Relaxed structures: AlSb

In AlSb, a fraction x of the Al atoms was replaced by B. Every composition used one cell of 16 atoms with 8 of these sites, and the atoms and the lattice relaxed.

Al7BSb8 (Imm2), relaxed in PBEsol (VASP):
{"group": "Imm2", "cell": {"a": 8.577, "b": 10.575, "c": 10.319}, "sites": [["Al", "2a", 0, 0, 0.1704], ["Al", "2b", 0, 0.5, 0.3268], ["Al", "2b", 0, 0.5, 0.6729], ["Al", "8e", 0.2482, 0.3248, 0.0031], ["B", "2a", 0, 0, 0.8273], ["Sb", "4c", 0.227, 0, 0.6972], ["Sb", "4c", 0.2498, 0, 0.3179], ["Sb", "4d", 0, 0.1705, 0.9797], ["Sb", "4d", 0, 0.3142, 0.5002]]}

Al7BSb8 (Imm2), relaxed in r2SCAN (VASP):
{"group": "Imm2", "cell": {"a": 8.603, "b": 10.589, "c": 10.364}, "sites": [["Al", "2a", 0, 0, 0.1697], ["Al", "2b", 0, 0.5, 0.328], ["Al", "2b", 0, 0.5, 0.6738], ["Al", "8e", 0.2489, 0.325, 0.0026], ["B", "2a", 0, 0, 0.8269], ["Sb", "4c", 0.229, 0, 0.6967], ["Sb", "4c", 0.2491, 0, 0.3173], ["Sb", "4d", 0, 0.1717, 0.9807], ["Sb", "4d", 0, 0.3143, 0.501]]}

AlBSb2 (I-42d), relaxed in HSE06 (VASP):
{"group": "I-42d", "cell": {"a": 9.857, "c": 8.11}, "sites": [["Al", "8d", 0.0772, 0.25, 0.625], ["B", "8d", 0.0667, 0.25, 0.125], ["Sb", "16e", 0.0695, 0.729, 0.3591]]}

AlBSb2 (I-42d), relaxed in PBEsol (VASP):
{"group": "I-42d", "cell": {"a": 9.849, "c": 8.116}, "sites": [["Al", "8d", 0.0761, 0.25, 0.625], ["B", "8d", 0.0672, 0.25, 0.125], ["Sb", "16e", 0.0696, 0.7284, 0.3577]]}

AlBSb2 (I-42d), relaxed in r2SCAN (VASP):
{"group": "I-42d", "cell": {"a": 9.904, "c": 8.142}, "sites": [["Al", "8d", 0.0768, 0.25, 0.625], ["B", "8d", 0.0673, 0.25, 0.125], ["Sb", "16e", 0.0691, 0.7298, 0.3589]]}

AlB7Sb8 (Imm2), relaxed in PBEsol (VASP):
{"group": "Imm2", "cell": {"a": 7.566, "b": 9.202, "c": 9.351}, "sites": [["Al", "2b", 0, 0.5, 0.4235], ["B", "2a", 0, 0, 0.5794], ["B", "2a", 0, 0, 0.9318], ["B", "2b", 0, 0.5, 0.0638], ["B", "8e", 0.2491, 0.1755, 0.2519], ["Sb", "4c", 0.2352, 0, 0.0809], ["Sb", "4c", 0.2452, 0, 0.4325], ["Sb", "4d", 0, 0.1819, 0.7545], ["Sb", "4d", 0, 0.3078, 0.2291]]}

AlB7Sb8 (Imm2), relaxed in r2SCAN (VASP):
{"group": "Imm2", "cell": {"a": 7.6, "b": 9.251, "c": 9.393}, "sites": [["Al", "2b", 0, 0.5, 0.4242], ["B", "2a", 0, 0, 0.579], ["B", "2a", 0, 0, 0.9318], ["B", "2b", 0, 0.5, 0.0641], ["B", "8e", 0.2487, 0.1753, 0.2514], ["Sb", "4c", 0.2355, 0, 0.0805], ["Sb", "4c", 0.2456, 0, 0.4323], ["Sb", "4d", 0, 0.1819, 0.7541], ["Sb", "4d", 0, 0.3082, 0.2307]]}

BSb (P42/mnm), relaxed in HSE06 (VASP):
{"group": "P4_2/mnm", "cell": {"a": 6.394, "c": 3.69}, "sites": [["B", "4f", 0.1773, 0.1773, 0], ["Sb", "4g", 0.1813, 0.8187, 0]]}

BSb (P42/mnm), relaxed in PBEsol (VASP):
{"group": "P4_2/mnm", "cell": {"a": 6.398, "c": 3.695}, "sites": [["B", "4f", 0.1772, 0.1772, 0], ["Sb", "4g", 0.1815, 0.8185, 0]]}
